Crystal record: ZrWSn2Se3S5 (P1)

This crystal was built from ZrWSn2S8 (C2/m; itself made from SnS2 by substitution) by replacing 37.5% of the S by Se in an ordered pattern.

How was it computed?
The geometry is from r2SCAN (500 eV cutoff). Values from the hybrid HSE06 and PBEsol follow a separate relaxation.

Computing times, on virtual CPUs of a shared AMD EPYC server
Method | k-points | One run
r2SCAN | 5×5×5 | 4.5 min on 1 CPU
PBEsol | 5×5×5 | 3 min on 1 CPU
r2SCAN+D3(BJ)-ATM | 5×5×5 | 3 min on 1 CPU
HSE06 | 5×5×5 | 3.5 min on 8 CPUs
One run is the wall time to compute the 12-atom cell from scratch, at fixed geometry with those k-points, plus any analysis of its bands, orbitals and charges, which differs between methods.

The formation energy's elemental references include the S8 molecule. HSE06 tends to make a metal's bands too wide and its moments too large, so a GGA is often nearer to measurement. The density of states is a broadened average over interpolated bands, and can be 20% or more from the value at the Fermi level itself.

Where are the atoms?
The crystal is triclinic (P1). Its primitive cell in fractional coordinates:
a, b, c = 7.627, 7.705, 7.23 Å; α, β, γ = 119.87°, 120.04°, 59.45°
S 0.283 0.2825 0.281
S 0.7268 0.2568 0.2566
S 0.2717 0.7211 0.2673
S 0.7225 0.7191 0.7263
S 0.7411 0.2823 0.7483
Se 0.2575 0.2513 0.7322
Se 0.2428 0.7439 0.7367
Se 0.7445 0.7551 0.2757
Zr 0.5052 0.5003 0.9927
Sn 0.0029 0.502 0.0069
Sn 0.4847 0.994 0.9939
W 0.5174 0.4916 0.4823

What does the calculation predict?
Property | r2SCAN | HSE06 | PBEsol
Formation energy (eV/atom) | −0.737 | −0.655 | −0.644
Volume per atom (Å³) | 24.95 | 24.89 | 23.98
Bulk modulus (GPa) | n/a | n/a | 30
Density of states within 0.4 eV of E_F (states/eV per atom) | 0.36 | 0.26 | 0.40
Shear modulus (GPa) | n/a | n/a | 19
Debye temperature from elasticity (K) | n/a | n/a | 219

It has no band gap in r2SCAN, and the states at the Fermi level are mainly W d and Se p. It has none in HSE06 either.

What is known of its stability?
At 0 K, r2SCAN finds no imaginary vibration at the zone centre.